BiMn6CoO12 (P1)

The starting structure is that of BiMn7O12 (C2/m), with the Mn on one of its sites replaced by Co.

Method
VASP relaxed the atoms and the lattice in PBE+U, with PBE PAW potentials (O, Mn_pv, Co, Bi), a 520 eV cutoff, Gaussian smearing of 0.05 eV, U = 3.9 eV on Mn d, U = 3.32 eV on Co d and 4×4×4 k-points along the computed cell's own vectors. r2SCAN was run once at that geometry, with no U, from the same starting spins. The spins are collinear and spin–orbit coupling is left out, so no moment has an orbital part. An atom's moment is the part within a sphere round it, so the atoms' moments needn't add up to the cell's. In a test, such moments on V to Ni lay typically 0.2 to 0.4 μB from measured ordered moments. In a test, a search of spin orders like the one below ended with antiparallel spins for three in four known antiferromagnets, and with parallel ones for seven in eight ferromagnets.

Computing times, on virtual CPUs of a shared Intel Xeon server
Method | k-points | Work | Runs | Total CPU time
PBE+U (VASP) | 4×4×4 | 1 cell of 20 atoms, relaxed | 43 | 39 h
r2SCAN (VASP) | 4×4×4 | 1 cell of 20 atoms, fixed geometry | 1 | 2.4 h
A total includes any relaxation, mostly from another method's geometry, and further runs for band edges, spin states, other properties or references, whose cells and meshes can differ.

The relaxed crystal lies within 0.1 Å of the higher symmetry Cm. In a test of crystals so near a higher symmetry, about one in twenty had stopped over 1 meV per atom short of its minimum. In a metal, r2SCAN tends to overstate moments. The PBE+U formation energy is against the pure elements, each relaxed by the same method but with no U on Mn or Co. It includes the fitted corrections of Wang et al. (2021) that the Materials Project uses: −0.687 eV for each O, −1.668 eV for each Mn and −1.638 eV for each Co. In a test on known compounds, such values lay typically 0.05 eV per atom from measured enthalpies, and over 0.18 in one case of ten. It doesn't show whether the crystal is stable against other compounds.

Structure
The crystal is triclinic, P1 (No. 1), with a = 6.521 Å, b = 6.522 Å, c = 6.559 Å, α = 108.5°, β = 109.0°, γ = 110.8°. These and the sites are of the conventional cell, and the computed one has 20 atoms.

Element | Site | Position | Spin moment in PBE+U (μB) | Spin moment in r2SCAN (μB)
O | 1a | 0.1324, 0.3186, 0.8307 | −0.07 | 0.00
O | 1a | 0.5107, 0.6968, 0.8309 | −0.07 | 0.00
O | 1a | 0.8658, 0.6839, 0.1646 | −0.07 | 0.00
O | 1a | 0.4789, 0.2970, 0.1645 | −0.07 | 0.00
O | 1a | 0.1813, 0.8613, 0.6761 | −0.09 | 0.00
O | 1a | 0.8217, 0.1244, 0.3036 | −0.09 | −0.02
O | 1a | 0.1778, 0.4803, 0.3038 | −0.08 | −0.02
O | 1a | 0.8137, 0.4945, 0.6765 | −0.09 | 0.00
O | 1a | 0.2938, 0.1770, 0.4727 | −0.04 | 0.03
O | 1a | 0.2945, 0.8256, 0.1219 | −0.05 | 0.03
O | 1a | 0.6851, 0.8124, 0.4992 | −0.04 | 0.05
O | 1a | 0.6983, 0.1727, 0.8728 | −0.05 | 0.04
Mn | 1a | 0.0024, 0.4945, 0.4984 | 4.02 | 3.90
Mn | 1a | 0.4986, 0.5075, 0.0078 | 3.98 | 3.86
Mn | 1a | 0.9978, 0.9965, 0.5070 | 3.94 | 3.75
Mn | 1a | 0.4932, 0.9968, 0.9932 | 3.75 | 3.55
Mn | 1a | 0.9945, 0.4982, 0.9930 | 3.75 | 3.56
Mn | 1a | 0.5089, 0.5074, 0.5069 | 3.94 | 3.75
Co | 1a | 0.4953, 0.9988, 0.4980 | 2.68 | 2.64
Bi | 1a | 0.0163, 0.0274, 0.0459 | 0.05 | 0.04

Results
Net spin moment of the 20-atom cell: PBE+U gives 26.00 μB, r2SCAN gives 26.01 μB
Formation energy: PBE+U gives −1.847 eV/atom
Volume: PBE+U gives 10.76 Å³ per atom

In PBE+U the state given has parallel spins, and no gap or one of under 0.1 eV. Its spins started with sizes of 5 μB on Mn and 0.6 μB on Co. The crystal was first relaxed from a start with parallel spins, and two other patterns of signs were then tried at that geometry. The first state was taken further. The nearest other had antiparallel spins that don't cancel, with a net moment of 4.05 μB for this cell, and lay 18 meV per atom of Co or Mn above it. An order that wasn't tried may lie lower. While the symmetry was kept, the lowest of these states had partly filled d levels and no gap. So it was relaxed again with no symmetry, which lets the d orbitals fill otherwise. That lowered it by 28 meV per atom, and gave the structure and values here. The orders weren't compared again. Any distortions of under 0.02 Å were then averaged out. The crystal started in the space group C2/m and ended in P1. That change may belong to this one state at 0 K, and need not be seen in a sample.